Relaxed structures: Ta4Al2CN

Films of Ta4Al2CN with (11-20) faces were cut to different thicknesses. Each has the bulk's composition, and bare surfaces. The in-plane lattice was held at the bulk's, and all atoms relaxed.

The (11-20) surface of Ta4Al2CN (P-3m1), 4.5 Å film, relaxed in r2SCAN:
24
Lattice="14.2193 0 0 0 5.2216 0 0 0 16.0101" pbc="T T F"
N 7.11 2.611 6.439
Ta 13.1 0.911 6.513
C 0 2.611 6.471
Ta 1.119 4.311 6.513
Al 3.582 0.693 6.621
Al 10.637 4.529 6.621
Ta 8.332 1.037 6.662
Ta 5.887 4.185 6.662
C 0 0 8.005
N 7.11 0 8.005
Ta 1.276 1.72 8.005
Ta 5.819 1.726 8.005
Al 10.706 1.863 8.005
Al 3.513 3.359 8.005
Ta 8.4 3.495 8.005
Ta 12.944 3.502 8.005
Ta 8.332 1.037 9.348
Ta 5.887 4.185 9.348
Al 3.582 0.693 9.389
Al 10.637 4.529 9.389
Ta 13.1 0.911 9.497
C 0 2.611 9.539
Ta 1.119 4.311 9.497
N 7.11 2.611 9.571

The (11-20) surface of Ta4Al2CN (P-3m1), 4.5 Å film, relaxed in PBEsol:
24
Lattice="14.115 0 0 0 5.2136 0 0 0 16.0101" pbc="T T F"
N 7.058 2.607 6.441
Ta 12.988 0.912 6.532
C 0 2.607 6.478
Ta 1.127 4.302 6.532
Al 3.562 0.716 6.609
Al 10.553 4.497 6.609
Ta 8.253 1.016 6.651
Ta 5.862 4.197 6.651
C 0 0 8.005
N 7.058 0 8.005
Ta 1.271 1.721 8.005
Ta 5.787 1.721 8.005
Al 10.613 1.834 8.005
Al 3.502 3.38 8.005
Ta 8.328 3.492 8.005
Ta 12.844 3.493 8.005
Al 3.562 0.716 9.401
Ta 8.253 1.016 9.359
Ta 5.862 4.197 9.359
Al 10.553 4.497 9.401
Ta 12.988 0.912 9.478
C 0 2.607 9.532
Ta 1.127 4.302 9.478
N 7.058 2.607 9.569

The (11-20) surface of Ta4Al2CN (P-3m1), 6.0 Å film, relaxed in r2SCAN:
32
Lattice="14.2193 0 0 0 5.2216 0 0 0 17.5151" pbc="T T F"
Ta 13.108 0.902 6.471
C 0 2.611 6.468
N 7.11 2.611 6.504
Ta 1.112 4.32 6.471
Ta 8.264 0.968 6.611
Ta 5.956 4.254 6.611
Al 3.567 0.664 6.751
Al 10.652 4.558 6.751
Al 10.681 1.852 7.818
Al 3.539 3.369 7.818
C 0 0 8.012
N 7.11 0 8.033
Ta 1.26 1.729 7.984
Ta 5.8 1.716 7.963
Ta 8.419 3.506 7.963
Ta 12.96 3.493 7.984
Ta 12.96 0.882 9.531
C 0 2.611 9.503
N 7.11 2.611 9.482
Ta 1.26 4.339 9.531
Ta 8.419 0.895 9.552
Ta 5.8 4.327 9.552
Al 3.539 0.759 9.697
Al 10.681 4.463 9.697
Al 10.652 1.947 10.764
Al 3.567 3.275 10.764
Ta 5.956 1.643 10.904
Ta 8.264 3.578 10.904
C 0 0 11.047
N 7.11 0 11.011
Ta 1.112 1.709 11.045
Ta 13.108 3.513 11.045

The (11-20) surface of Ta4Al2CN (P-3m1), 6.0 Å film, relaxed in PBEsol:
32
Lattice="14.115 0 0 0 5.2136 0 0 0 17.5151" pbc="T T F"
Ta 12.991 0.905 6.496
C 0 2.607 6.465
N 7.058 2.607 6.474
Ta 1.124 4.309 6.496
Ta 8.21 0.968 6.61
Ta 5.905 4.245 6.61
Al 3.548 0.691 6.708
Al 10.567 4.522 6.708
Al 10.595 1.821 7.848
Al 3.52 3.392 7.848
C 0 0 8.017
N 7.058 0 8.028
Ta 1.247 1.725 7.982
Ta 5.779 1.712 7.96
Ta 8.336 3.502 7.96
Ta 12.868 3.488 7.982
Ta 12.868 0.881 9.533
C 0 2.607 9.499
N 7.058 2.607 9.487
Ta 1.247 4.332 9.533
Ta 8.336 0.895 9.555
Ta 5.779 4.319 9.555
Al 3.52 0.786 9.667
Al 10.595 4.428 9.667
Al 10.567 1.916 10.808
Al 3.548 3.298 10.808
Ta 5.905 1.639 10.905
Ta 8.21 3.575 10.905
C 0 0 11.05
N 7.058 0 11.041
Ta 1.124 1.702 11.019
Ta 12.991 3.512 11.019

The (11-20) surface of Ta4Al2CN (P-3m1), 7.5 Å film, relaxed in r2SCAN:
40
Lattice="14.2193 0 0 0 5.2216 0 0 0 19.0202" pbc="T T F"
C 0 2.611 6.425
Ta 13.083 0.91 6.462
N 7.11 2.611 6.469
Ta 1.136 4.312 6.462
Ta 8.282 0.98 6.638
Ta 5.937 4.242 6.638
Al 3.588 0.694 6.665
Al 10.632 4.527 6.665
Ta 1.263 1.727 7.941
Al 10.684 1.824 7.887
Al 3.535 3.397 7.887
Ta 12.956 3.494 7.941
C 0 0 7.982
Ta 5.811 1.733 7.966
Ta 8.408 3.488 7.966
N 7.11 0 8.075
Al 3.537 0.915 9.51
Ta 8.478 0.905 9.51
Ta 12.962 0.871 9.51
C 0 2.611 9.51
N 7.11 2.611 9.51
Ta 5.741 4.316 9.51
Al 10.683 4.307 9.51
Ta 1.257 4.35 9.51
N 7.11 0 10.945
C 0 0 11.038
Ta 1.263 1.727 11.079
Ta 5.811 1.733 11.055
Al 10.684 1.824 11.134
Al 3.535 3.397 11.134
Ta 8.408 3.488 11.055
Ta 12.956 3.494 11.079
Al 3.588 0.694 12.355
Ta 8.282 0.98 12.382
Ta 5.937 4.242 12.382
Al 10.632 4.527 12.355
Ta 13.083 0.91 12.558
C 0 2.611 12.595
N 7.11 2.611 12.551
Ta 1.136 4.312 12.558

The (11-20) surface of Ta4Al2CN (P-3m1), 7.5 Å film, relaxed in PBEsol:
40
Lattice="14.115 0 0 0 5.2136 0 0 0 19.0202" pbc="T T F"
C 0 2.607 6.421
N 7.058 2.607 6.423
Ta 12.904 0.959 6.531
Ta 1.211 4.254 6.531
Al 3.566 0.733 6.638
Ta 8.23 0.99 6.633
Ta 5.885 4.223 6.633
Al 10.549 4.48 6.638
Ta 1.256 1.729 7.944
Al 10.586 1.799 7.92
Al 3.529 3.415 7.92
Ta 12.859 3.485 7.944
C 0 0 7.954
N 7.058 0 8.047
Ta 5.789 1.735 7.962
Ta 8.326 3.479 7.962
Al 3.528 0.892 9.51
Ta 8.377 0.892 9.51
Ta 12.884 0.871 9.51
C 0 2.607 9.51
N 7.058 2.607 9.51
Ta 1.231 4.343 9.51
Ta 5.738 4.322 9.51
Al 10.587 4.322 9.51
N 7.058 0 10.973
C 0 0 11.066
Ta 1.256 1.729 11.076
Ta 5.789 1.735 11.059
Al 10.586 1.799 11.1
Al 3.529 3.415 11.1
Ta 8.326 3.479 11.059
Ta 12.859 3.485 11.076
Al 3.566 0.733 12.382
Ta 8.23 0.99 12.388
Ta 5.885 4.223 12.388
Al 10.549 4.48 12.382
Ta 12.904 0.959 12.489
Ta 1.211 4.254 12.489
C 0 2.607 12.6
N 7.058 2.607 12.598
